Relaxed structures: LuScS2Br2

In LuScS2Br2, a fraction x of the Br atoms was replaced by Cl. Every composition used one cell of 12 atoms with 4 of these sites, and the atoms and the lattice relaxed.

LuScS2Br2 (Pmm2), relaxed in SCAN+rVV10 (VASP):
{"group": "Pmm2", "cell": {"a": 3.836, "b": 5.177, "c": 8.012}, "sites": [["Br", "1b", 0, 0.5, 0.4842], ["Br", "1c", 0.5, 0, 0.749], ["Lu", "1a", 0, 0, 0.9918], ["S", "1b", 0, 0.5, 0.0364], ["S", "1c", 0.5, 0, 0.2199], ["Sc", "1d", 0.5, 0.5, 0.2542]]}

LuScS2Br2 (Pmm2), relaxed in HSE06+D3 (VASP):
{"group": "Pmm2", "cell": {"a": 3.859, "b": 5.179, "c": 8.335}, "sites": [["Br", "1b", 0, 0.5, 0.473], ["Br", "1c", 0.5, 0, 0.7578], ["Lu", "1a", 0, 0, 0.9927], ["S", "1b", 0, 0.5, 0.0452], ["S", "1c", 0.5, 0, 0.2147], ["Sc", "1d", 0.5, 0.5, 0.2522]]}

LuScS2Br2 (Pmm2), relaxed in optB88-vdW (CP2K):
{"group": "Pmm2", "cell": {"a": 3.847, "b": 5.188, "c": 7.985}, "sites": [["Br", "1a", 0, 0, 0.7439], ["Br", "1d", 0.5, 0.5, 0.4874], ["Lu", "1c", 0.5, 0, 0.9898], ["S", "1a", 0, 0, 0.2215], ["S", "1d", 0.5, 0.5, 0.038], ["Sc", "1b", 0, 0.5, 0.2548]]}

Lu2Sc2S4Br3Cl (Fmm2), relaxed in rVV10 (our DFT code):
{"group": "Fmm2", "cell": {"a": 7.713, "b": 10.447, "c": 15.64}, "sites": [["Br", "4a", 0, 0, 0.0009], ["Br", "8b", 0.25, 0.25, 0.3827], ["Cl", "4a", 0, 0, 0.5115], ["Lu", "8c", 0, 0.2494, 0.2561], ["S", "4a", 0, 0, 0.2308], ["S", "4a", 0, 0, 0.7331], ["S", "8b", 0.25, 0.25, 0.1363], ["Sc", "8d", 0.2469, 0, 0.619]]}

Lu2Sc2S4Br3Cl (Fmm2), relaxed in HSE06+D3 (VASP):
{"group": "Fmm2", "cell": {"a": 7.675, "b": 10.36, "c": 16.401}, "sites": [["Br", "4a", 0, 0, 0.0099], ["Br", "8b", 0.25, 0.25, 0.3735], ["Cl", "4a", 0, 0, 0.5204], ["Lu", "8c", 0, 0.2494, 0.2539], ["S", "4a", 0, 0, 0.2266], ["S", "4a", 0, 0, 0.7288], ["S", "8b", 0.25, 0.25, 0.1404], ["Sc", "8d", 0.2471, 0, 0.6216]]}

LuScS2BrCl (Pmm2), relaxed in rVV10 (our DFT code):
{"group": "Pmm2", "cell": {"a": 3.835, "b": 5.22, "c": 7.689}, "sites": [["Br", "1a", 0, 0, 0.7285], ["Cl", "1d", 0.5, 0.5, 0.4847], ["Lu", "1c", 0.5, 0, 0.9869], ["S", "1a", 0, 0, 0.2317], ["S", "1d", 0.5, 0.5, 0.0359], ["Sc", "1b", 0, 0.5, 0.2679]]}

LuScS2BrCl (Pmm2), relaxed in SCAN+rVV10 (VASP):
{"group": "Pmm2", "cell": {"a": 3.79, "b": 5.169, "c": 7.737}, "sites": [["Br", "1c", 0.5, 0, 0.737], ["Cl", "1b", 0, 0.5, 0.4794], ["Lu", "1a", 0, 0, 0.9894], ["S", "1b", 0, 0.5, 0.0359], ["S", "1c", 0.5, 0, 0.2289], ["Sc", "1d", 0.5, 0.5, 0.2649]]}

LuScS2BrCl (Pmm2), relaxed in HSE06+D3 (VASP):
{"group": "Pmm2", "cell": {"a": 3.816, "b": 5.181, "c": 8.03}, "sites": [["Br", "1c", 0.5, 0, 0.7462], ["Cl", "1b", 0, 0.5, 0.4679], ["Lu", "1a", 0, 0, 0.9913], ["S", "1b", 0, 0.5, 0.0436], ["S", "1c", 0.5, 0, 0.224], ["Sc", "1d", 0.5, 0.5, 0.2625]]}

LuScS2BrCl (Pmm2), relaxed in optB88-vdW (CP2K):
{"group": "Pmm2", "cell": {"a": 3.8, "b": 5.186, "c": 7.71}, "sites": [["Br", "1a", 0, 0, 0.732], ["Cl", "1d", 0.5, 0.5, 0.4816], ["Lu", "1c", 0.5, 0, 0.9885], ["S", "1a", 0, 0, 0.2307], ["S", "1d", 0.5, 0.5, 0.0367], ["Sc", "1b", 0, 0.5, 0.266]]}

Lu2Sc2S4BrCl3 (Fmm2), relaxed in rVV10 (our DFT code):
{"group": "Fmm2", "cell": {"a": 7.635, "b": 10.439, "c": 15.121}, "sites": [["Br", "4a", 0, 0, 0.3896], ["Cl", "4a", 0, 0, 0.8784], ["Cl", "8b", 0.25, 0.25, 0.0051], ["Lu", "8d", 0.2479, 0, 0.7593], ["S", "4a", 0, 0, 0.1343], ["S", "4a", 0, 0, 0.6336], ["S", "8b", 0.25, 0.25, 0.2341], ["Sc", "8c", 0, 0.2494, 0.1158]]}

Lu2Sc2S4BrCl3 (Fmm2), relaxed in SCAN+rVV10 (VASP):
{"group": "Fmm2", "cell": {"a": 7.549, "b": 10.342, "c": 15.09}, "sites": [["Br", "4a", 0, 0, 0.3867], ["Cl", "4a", 0, 0, 0.8763], ["Cl", "8b", 0.25, 0.25, 0.0061], ["Lu", "8d", 0.2476, 0, 0.7586], ["S", "4a", 0, 0, 0.1354], ["S", "4a", 0, 0, 0.6346], ["S", "8b", 0.25, 0.25, 0.2344], ["Sc", "8c", 0, 0.2493, 0.1166]]}

Lu2Sc2S4BrCl3 (Fmm2), relaxed in HSE06+D3 (VASP):
{"group": "Fmm2", "cell": {"a": 7.601, "b": 10.364, "c": 15.752}, "sites": [["Br", "4a", 0, 0, 0.3813], ["Cl", "4a", 0, 0, 0.8702], ["Cl", "8b", 0.25, 0.25, 0.0134], ["Lu", "8d", 0.2481, 0, 0.7569], ["S", "4a", 0, 0, 0.138], ["S", "4a", 0, 0, 0.6371], ["S", "8b", 0.25, 0.25, 0.2303], ["Sc", "8c", 0, 0.2495, 0.1184]]}

LuScS2Cl2 (Pmm2), relaxed in r2SCAN+D3(BJ) (our DFT code):
{"group": "Pmm2", "cell": {"a": 3.766, "b": 5.173, "c": 7.42}, "sites": [["Cl", "1b", 0, 0.5, 0.4919], ["Cl", "1c", 0.5, 0, 0.7395], ["Lu", "1a", 0, 0, 0.9775], ["S", "1b", 0, 0.5, 0.0278], ["S", "1c", 0.5, 0, 0.2313], ["Sc", "1d", 0.5, 0.5, 0.2675]]}

LuScS2Cl2 (Pmm2), relaxed in rVV10 (our DFT code):
{"group": "Pmm2", "cell": {"a": 3.803, "b": 5.216, "c": 7.38}, "sites": [["Cl", "1b", 0, 0.5, 0.4978], ["Cl", "1c", 0.5, 0, 0.7325], ["Lu", "1a", 0, 0, 0.9746], ["S", "1b", 0, 0.5, 0.0272], ["S", "1c", 0.5, 0, 0.2331], ["Sc", "1d", 0.5, 0.5, 0.2703]]}

LuScS2Cl2 (Pmm2), relaxed in SCAN+rVV10 (VASP):
{"group": "Pmm2", "cell": {"a": 3.762, "b": 5.166, "c": 7.421}, "sites": [["Cl", "1b", 0, 0.5, 0.4919], ["Cl", "1c", 0.5, 0, 0.741], ["Lu", "1a", 0, 0, 0.9779], ["S", "1b", 0, 0.5, 0.0271], ["S", "1c", 0.5, 0, 0.231], ["Sc", "1d", 0.5, 0.5, 0.2666]]}

LuScS2Cl2 (Pmm2), relaxed in HSE06+D3 (VASP):
{"group": "Pmm2", "cell": {"a": 3.787, "b": 5.181, "c": 7.671}, "sites": [["Cl", "1b", 0, 0.5, 0.4813], ["Cl", "1c", 0.5, 0, 0.7485], ["Lu", "1a", 0, 0, 0.9799], ["S", "1b", 0, 0.5, 0.0345], ["S", "1c", 0.5, 0, 0.2263], ["Sc", "1d", 0.5, 0.5, 0.265]]}

LuScS2Cl2 (Pmm2), relaxed in optB88-vdW (CP2K):
{"group": "Pmm2", "cell": {"a": 3.766, "b": 5.183, "c": 7.379}, "sites": [["Cl", "1a", 0, 0, 0.7347], ["Cl", "1d", 0.5, 0.5, 0.4959], ["Lu", "1c", 0.5, 0, 0.9757], ["S", "1a", 0, 0, 0.2327], ["S", "1d", 0.5, 0.5, 0.0278], ["Sc", "1b", 0, 0.5, 0.2687]]}
